Relaxed structures: Pb2MgSe3

Biaxial strain was applied to Pb2MgSe3 in the (001) plane. Positive strain is tensile. Indices refer to the conventional cell of the ordered crystal (Immm). The atoms and the rest of the lattice relaxed, so that the only stress is the imposed one.

Pb2MgSe3 (Immm), relaxed in LDA (VASP):
{"group": "Immm", "cell": {"a": 4.091, "b": 5.935, "c": 12.457}, "sites": [["Mg", "2a", 0, 0, 0], ["Pb", "4i", 0, 0, 0.3309], ["Se", "2d", 0, 0.5, 0], ["Se", "4j", 0, 0.5, 0.3549]]}

Pb2MgSe3 (Immm), +1% biaxial strain in the (001) plane, relaxed in HSE06 (VASP):
{"group": "Immm", "cell": {"a": 4.185, "b": 6.099, "c": 12.619}, "sites": [["Mg", "2a", 0, 0, 0], ["Pb", "4i", 0, 0, 0.3324], ["Se", "2d", 0, 0.5, 0], ["Se", "4j", 0, 0.5, 0.3556]]}

Pb2MgSe3 (Immm), +1% biaxial strain in the (001) plane, relaxed in PBEsol (GPAW):
{"group": "Immm", "cell": {"a": 4.164, "b": 6.038, "c": 12.469}, "sites": [["Mg", "2a", 0, 0, 0], ["Pb", "4i", 0, 0, 0.3314], ["Se", "2d", 0, 0.5, 0], ["Se", "4j", 0, 0.5, 0.3542]]}

Pb2MgSe3 (Immm), +1% biaxial strain in the (001) plane, relaxed in r2SCAN (VASP):
{"group": "Immm", "cell": {"a": 4.187, "b": 6.11, "c": 12.653}, "sites": [["Mg", "2a", 0, 0, 0], ["Pb", "4i", 0, 0, 0.332], ["Se", "2d", 0, 0.5, 0], ["Se", "4j", 0, 0.5, 0.3558]]}

Pb2MgSe3 (Immm), +1% biaxial strain in the (001) plane, relaxed in LDA (VASP):
{"group": "Immm", "cell": {"a": 4.132, "b": 5.994, "c": 12.369}, "sites": [["Mg", "2a", 0, 0, 0], ["Pb", "4i", 0, 0, 0.331], ["Se", "2d", 0, 0.5, 0], ["Se", "4j", 0, 0.5, 0.3547]]}

Pb2MgSe3 (Immm), +2% biaxial strain in the (001) plane, relaxed in HSE06 (VASP):
{"group": "Immm", "cell": {"a": 4.226, "b": 6.159, "c": 12.537}, "sites": [["Mg", "2a", 0, 0, 0], ["Pb", "4i", 0, 0, 0.3324], ["Se", "2d", 0, 0.5, 0], ["Se", "4j", 0, 0.5, 0.3553]]}

Pb2MgSe3 (Immm), +2% biaxial strain in the (001) plane, relaxed in PBEsol (GPAW):
{"group": "Immm", "cell": {"a": 4.206, "b": 6.098, "c": 12.385}, "sites": [["Mg", "2a", 0, 0, 0], ["Pb", "4i", 0, 0, 0.3315], ["Se", "2d", 0, 0.5, 0], ["Se", "4j", 0, 0.5, 0.354]]}

Pb2MgSe3 (Immm), +2% biaxial strain in the (001) plane, relaxed in r2SCAN (VASP):
{"group": "Immm", "cell": {"a": 4.228, "b": 6.17, "c": 12.572}, "sites": [["Mg", "2a", 0, 0, 0], ["Pb", "4i", 0, 0, 0.3321], ["Se", "2d", 0, 0.5, 0], ["Se", "4j", 0, 0.5, 0.3555]]}

Pb2MgSe3 (Immm), +2% biaxial strain in the (001) plane, relaxed in LDA (VASP):
{"group": "Immm", "cell": {"a": 4.173, "b": 6.053, "c": 12.285}, "sites": [["Mg", "2a", 0, 0, 0], ["Pb", "4i", 0, 0, 0.3312], ["Se", "2d", 0, 0.5, 0], ["Se", "4j", 0, 0.5, 0.3544]]}

Pb2MgSe3 (Immm), +3% biaxial strain in the (001) plane, relaxed in HSE06 (VASP):
{"group": "Immm", "cell": {"a": 4.268, "b": 6.22, "c": 12.46}, "sites": [["Mg", "2a", 0, 0, 0], ["Pb", "4i", 0, 0, 0.3325], ["Se", "2d", 0, 0.5, 0], ["Se", "4j", 0, 0.5, 0.355]]}

Pb2MgSe3 (Immm), +3% biaxial strain in the (001) plane, relaxed in PBEsol (GPAW):
{"group": "Immm", "cell": {"a": 4.247, "b": 6.157, "c": 12.305}, "sites": [["Mg", "2a", 0, 0, 0], ["Pb", "4i", 0, 0, 0.3316], ["Se", "2d", 0, 0.5, 0], ["Se", "4j", 0, 0.5, 0.3538]]}

Pb2MgSe3 (Immm), +3% biaxial strain in the (001) plane, relaxed in r2SCAN (VASP):
{"group": "Immm", "cell": {"a": 4.269, "b": 6.23, "c": 12.494}, "sites": [["Mg", "2a", 0, 0, 0], ["Pb", "4i", 0, 0, 0.3322], ["Se", "2d", 0, 0.5, 0], ["Se", "4j", 0, 0.5, 0.3552]]}

Pb2MgSe3 (Immm), +3% biaxial strain in the (001) plane, relaxed in LDA (VASP):
{"group": "Immm", "cell": {"a": 4.214, "b": 6.113, "c": 12.205}, "sites": [["Mg", "2a", 0, 0, 0], ["Pb", "4i", 0, 0, 0.3313], ["Se", "2d", 0, 0.5, 0], ["Se", "4j", 0, 0.5, 0.3542]]}

Pb2MgSe3 (Immm), +3% biaxial strain in the (001) plane, other dimensions held, relaxed in HSE06 (VASP):
{"group": "Immm", "cell": {"a": 4.268, "b": 6.22, "c": 12.704}, "sites": [["Mg", "2a", 0, 0, 0], ["Pb", "4i", 0, 0, 0.3334], ["Se", "2d", 0, 0.5, 0], ["Se", "4j", 0, 0.5, 0.3553]]}

Pb2MgSe3 (Immm), +3% biaxial strain in the (001) plane, other dimensions held, relaxed in PBEsol (GPAW):
{"group": "Immm", "cell": {"a": 4.247, "b": 6.157, "c": 12.557}, "sites": [["Mg", "2a", 0, 0, 0], ["Pb", "4i", 0, 0, 0.3323], ["Se", "2d", 0, 0.5, 0], ["Se", "4j", 0, 0.5, 0.3539]]}

Pb2MgSe3 (Immm), +3% biaxial strain in the (001) plane, other dimensions held, relaxed in r2SCAN (VASP):
{"group": "Immm", "cell": {"a": 4.269, "b": 6.23, "c": 12.739}, "sites": [["Mg", "2a", 0, 0, 0], ["Pb", "4i", 0, 0, 0.333], ["Se", "2d", 0, 0.5, 0], ["Se", "4j", 0, 0.5, 0.3555]]}

Pb2MgSe3 (Immm), +3% biaxial strain in the (001) plane, other dimensions held, relaxed in LDA (VASP):
{"group": "Immm", "cell": {"a": 4.214, "b": 6.113, "c": 12.457}, "sites": [["Mg", "2a", 0, 0, 0], ["Pb", "4i", 0, 0, 0.332], ["Se", "2d", 0, 0.5, 0], ["Se", "4j", 0, 0.5, 0.3542]]}
